Relaxed structures: ZrWN2

In ZrWN2, every W atom was replaced by Cr, Nb or Mo. Each began in the structure of ZrWN2, and the atoms and the lattice relaxed within its symmetry.

ZrCrN2 (P-6m2), spin-polarized, not the ground state, relaxed in PBEsol (VASP):
{"group": "P-6m2", "cell": {"a": 3.625, "c": 4.321}, "sites": [["Cr", "1d", "1/3", "2/3", 0.5], ["N", "1c", "1/3", "2/3", 0], ["N", "1f", "2/3", "1/3", 0.5], ["Zr", "1e", "2/3", "1/3", 0]]}

ZrCrN2 (P-6m2), spin-polarized, not the ground state, relaxed in PBE (SIESTA):
{"group": "P-6m2", "cell": {"a": 3.684, "c": 4.375}, "sites": [["Cr", "1d", "1/3", "2/3", 0.5], ["N", "1c", "1/3", "2/3", 0], ["N", "1f", "2/3", "1/3", 0.5], ["Zr", "1e", "2/3", "1/3", 0]]}

ZrNbN2 (P-6m2), relaxed in PBEsol (VASP):
{"group": "P-6m2", "cell": {"a": 3.683, "c": 4.428}, "sites": [["N", "1c", "1/3", "2/3", 0], ["N", "1f", "2/3", "1/3", 0.5], ["Nb", "1d", "1/3", "2/3", 0.5], ["Zr", "1e", "2/3", "1/3", 0]]}

ZrNbN2 (P-6m2), relaxed in PBE (SIESTA):
{"group": "P-6m2", "cell": {"a": 3.719, "c": 4.487}, "sites": [["N", "1c", "1/3", "2/3", 0], ["N", "1f", "2/3", "1/3", 0.5], ["Nb", "1d", "1/3", "2/3", 0.5], ["Zr", "1e", "2/3", "1/3", 0]]}

ZrMoN2 (P-6m2), relaxed in PBE (SIESTA):
{"group": "P-6m2", "cell": {"a": 3.662, "c": 4.478}, "sites": [["Mo", "1d", "1/3", "2/3", 0.5], ["N", "1c", "1/3", "2/3", 0], ["N", "1f", "2/3", "1/3", 0.5], ["Zr", "1e", "2/3", "1/3", 0]]}

ZrCrN2 (P-6m2), held on the lattice of ZrWN2, spin-polarized, relaxed in PBEsol (VASP):
{"group": "P-6m2", "cell": {"a": 3.64, "c": 4.381}, "sites": [["Cr", "1d", "1/3", "2/3", 0.5], ["N", "1c", "1/3", "2/3", 0], ["N", "1f", "2/3", "1/3", 0.5], ["Zr", "1e", "2/3", "1/3", 0]]}

ZrCrN2 (P-6m2), held on the lattice of ZrWN2, spin-polarized, relaxed in PBE (SIESTA):
{"group": "P-6m2", "cell": {"a": 3.676, "c": 4.435}, "sites": [["Cr", "1d", "1/3", "2/3", 0.5], ["N", "1c", "1/3", "2/3", 0], ["N", "1f", "2/3", "1/3", 0.5], ["Zr", "1e", "2/3", "1/3", 0]]}
